Relaxed structures: SnSiGe2

A uniaxial stress strained SnSiGe2 along [001]. Positive strain is tensile. The atoms and the rest of the lattice relaxed, so that the only stress is the imposed one.

SnSiGe2 (P-4m2), relaxed in PBE (VASP):
{"group": "P-4m2", "cell": {"a": 4.168, "c": 11.839}, "sites": [["Ge", "1a", 0, 0, 0], ["Ge", "1d", 0, 0, 0.5], ["Ge", "2f", 0.5, 0.5, 0.2737], ["Si", "2g", 0, 0.5, 0.3861], ["Sn", "2g", 0, 0.5, 0.8639]]}

SnSiGe2 (P-4m2), relaxed in WC (GPAW):
{"group": "P-4m2", "cell": {"a": 4.121, "c": 11.651}, "sites": [["Ge", "1a", 0, 0, 0], ["Ge", "1d", 0, 0, 0.5], ["Ge", "2f", 0.5, 0.5, 0.2732], ["Si", "2g", 0, 0.5, 0.3858], ["Sn", "2g", 0, 0.5, 0.8641]]}

SnSiGe2 (P-4m2), relaxed in PBEsol (CP2K):
{"group": "P-4m2", "cell": {"a": 4.174, "c": 11.814}, "sites": [["Ge", "1a", 0, 0, 0], ["Ge", "1d", 0, 0, 0.5], ["Ge", "2f", 0.5, 0.5, 0.2748], ["Si", "2g", 0, 0.5, 0.3866], ["Sn", "2g", 0, 0.5, 0.8633]]}

SnSiGe2 (P-4m2), +1.2% uniaxial strain along [001], relaxed in PBE (VASP):
{"group": "P-4m2", "cell": {"a": 4.156, "c": 11.982}, "sites": [["Ge", "1a", 0, 0, 0], ["Ge", "1d", 0, 0, 0.5], ["Ge", "2f", 0.5, 0.5, 0.2737], ["Si", "2g", 0, 0.5, 0.3861], ["Sn", "2g", 0, 0.5, 0.8639]]}

SnSiGe2 (P-4m2), +1.2% uniaxial strain along [001], relaxed in WC (GPAW):
{"group": "P-4m2", "cell": {"a": 4.109, "c": 11.79}, "sites": [["Ge", "1a", 0, 0, 0], ["Ge", "1d", 0, 0, 0.5], ["Ge", "2f", 0.5, 0.5, 0.2728], ["Si", "2g", 0, 0.5, 0.3856], ["Sn", "2g", 0, 0.5, 0.8643]]}

SnSiGe2 (P-4m2), +1.2% uniaxial strain along [001], relaxed in r2SCAN (VASP):
{"group": "P-4m2", "cell": {"a": 4.103, "c": 11.833}, "sites": [["Ge", "1a", 0, 0, 0], ["Ge", "1d", 0, 0, 0.5], ["Ge", "2f", 0.5, 0.5, 0.2729], ["Si", "2g", 0, 0.5, 0.3856], ["Sn", "2g", 0, 0.5, 0.8644]]}

SnSiGe2 (P-4m2), +1.2% uniaxial strain along [001], relaxed in PBEsol (CP2K):
{"group": "P-4m2", "cell": {"a": 4.162, "c": 11.957}, "sites": [["Ge", "1a", 0, 0, 0], ["Ge", "1d", 0, 0, 0.5], ["Ge", "2f", 0.5, 0.5, 0.2744], ["Si", "2g", 0, 0.5, 0.3865], ["Sn", "2g", 0, 0.5, 0.8635]]}

SnSiGe2 (P-4m2), +2.4% uniaxial strain along [001], relaxed in PBE (VASP):
{"group": "P-4m2", "cell": {"a": 4.143, "c": 12.124}, "sites": [["Ge", "1a", 0, 0, 0], ["Ge", "1d", 0, 0, 0.5], ["Ge", "2f", 0.5, 0.5, 0.2736], ["Si", "2g", 0, 0.5, 0.386], ["Sn", "2g", 0, 0.5, 0.864]]}

SnSiGe2 (P-4m2), +2.4% uniaxial strain along [001], relaxed in WC (GPAW):
{"group": "P-4m2", "cell": {"a": 4.097, "c": 11.93}, "sites": [["Ge", "1a", 0, 0, 0], ["Ge", "1d", 0, 0, 0.5], ["Ge", "2f", 0.5, 0.5, 0.2726], ["Si", "2g", 0, 0.5, 0.3855], ["Sn", "2g", 0, 0.5, 0.8644]]}

SnSiGe2 (P-4m2), +2.4% uniaxial strain along [001], relaxed in r2SCAN (VASP):
{"group": "P-4m2", "cell": {"a": 4.09, "c": 11.973}, "sites": [["Ge", "1a", 0, 0, 0], ["Ge", "1d", 0, 0, 0.5], ["Ge", "2f", 0.5, 0.5, 0.2727], ["Si", "2g", 0, 0.5, 0.3855], ["Sn", "2g", 0, 0.5, 0.8645]]}

SnSiGe2 (P-4m2), +2.4% uniaxial strain along [001], relaxed in PBEsol (CP2K):
{"group": "P-4m2", "cell": {"a": 4.15, "c": 12.099}, "sites": [["Ge", "1a", 0, 0, 0], ["Ge", "1d", 0, 0, 0.5], ["Ge", "2f", 0.5, 0.5, 0.2747], ["Si", "2g", 0, 0.5, 0.3866], ["Sn", "2g", 0, 0.5, 0.8634]]}

SnSiGe2 (P-4m2), +3.6% uniaxial strain along [001], relaxed in PBE (VASP):
{"group": "P-4m2", "cell": {"a": 4.131, "c": 12.266}, "sites": [["Ge", "1a", 0, 0, 0], ["Ge", "1d", 0, 0, 0.5], ["Ge", "2f", 0.5, 0.5, 0.274], ["Si", "2g", 0, 0.5, 0.3861], ["Sn", "2g", 0, 0.5, 0.8639]]}

SnSiGe2 (P-4m2), +3.6% uniaxial strain along [001], relaxed in WC (GPAW):
{"group": "P-4m2", "cell": {"a": 4.084, "c": 12.07}, "sites": [["Ge", "1a", 0, 0, 0], ["Ge", "1d", 0, 0, 0.5], ["Ge", "2f", 0.5, 0.5, 0.2726], ["Si", "2g", 0, 0.5, 0.3855], ["Sn", "2g", 0, 0.5, 0.8645]]}

SnSiGe2 (P-4m2), +3.6% uniaxial strain along [001], relaxed in r2SCAN (VASP):
{"group": "P-4m2", "cell": {"a": 4.079, "c": 12.114}, "sites": [["Ge", "1a", 0, 0, 0], ["Ge", "1d", 0, 0, 0.5], ["Ge", "2f", 0.5, 0.5, 0.2726], ["Si", "2g", 0, 0.5, 0.3854], ["Sn", "2g", 0, 0.5, 0.8646]]}

SnSiGe2 (P-4m2), +3.6% uniaxial strain along [001], relaxed in PBEsol (CP2K):
{"group": "P-4m2", "cell": {"a": 4.136, "c": 12.241}, "sites": [["Ge", "1a", 0, 0, 0], ["Ge", "1d", 0, 0, 0.5], ["Ge", "2f", 0.5, 0.5, 0.2747], ["Si", "2g", 0, 0.5, 0.3866], ["Sn", "2g", 0, 0.5, 0.8635]]}

SnSiGe2 (P-4m2), +3.6% uniaxial strain along [001], other dimensions held, relaxed in PBE (VASP):
{"group": "P-4m2", "cell": {"a": 4.169, "c": 12.266}, "sites": [["Ge", "1a", 0, 0, 0], ["Ge", "1d", 0, 0, 0.5], ["Ge", "2f", 0.5, 0.5, 0.2739], ["Si", "2g", 0, 0.5, 0.3861], ["Sn", "2g", 0, 0.5, 0.8639]]}

SnSiGe2 (P-4m2), +3.6% uniaxial strain along [001], other dimensions held, relaxed in WC (GPAW):
{"group": "P-4m2", "cell": {"a": 4.121, "c": 12.07}, "sites": [["Ge", "1a", 0, 0, 0], ["Ge", "1d", 0, 0, 0.5], ["Ge", "2f", 0.5, 0.5, 0.2725], ["Si", "2g", 0, 0.5, 0.3855], ["Sn", "2g", 0, 0.5, 0.8645]]}

SnSiGe2 (P-4m2), +3.6% uniaxial strain along [001], other dimensions held, relaxed in r2SCAN (VASP):
{"group": "P-4m2", "cell": {"a": 4.117, "c": 12.114}, "sites": [["Ge", "1a", 0, 0, 0], ["Ge", "1d", 0, 0, 0.5], ["Ge", "2f", 0.5, 0.5, 0.2724], ["Si", "2g", 0, 0.5, 0.3854], ["Sn", "2g", 0, 0.5, 0.8646]]}

SnSiGe2 (P-4m2), +3.6% uniaxial strain along [001], other dimensions held, relaxed in PBEsol (CP2K):
{"group": "P-4m2", "cell": {"a": 4.174, "c": 12.241}, "sites": [["Ge", "1a", 0, 0, 0], ["Ge", "1d", 0, 0, 0.5], ["Ge", "2f", 0.5, 0.5, 0.2747], ["Si", "2g", 0, 0.5, 0.3866], ["Sn", "2g", 0, 0.5, 0.8635]]}
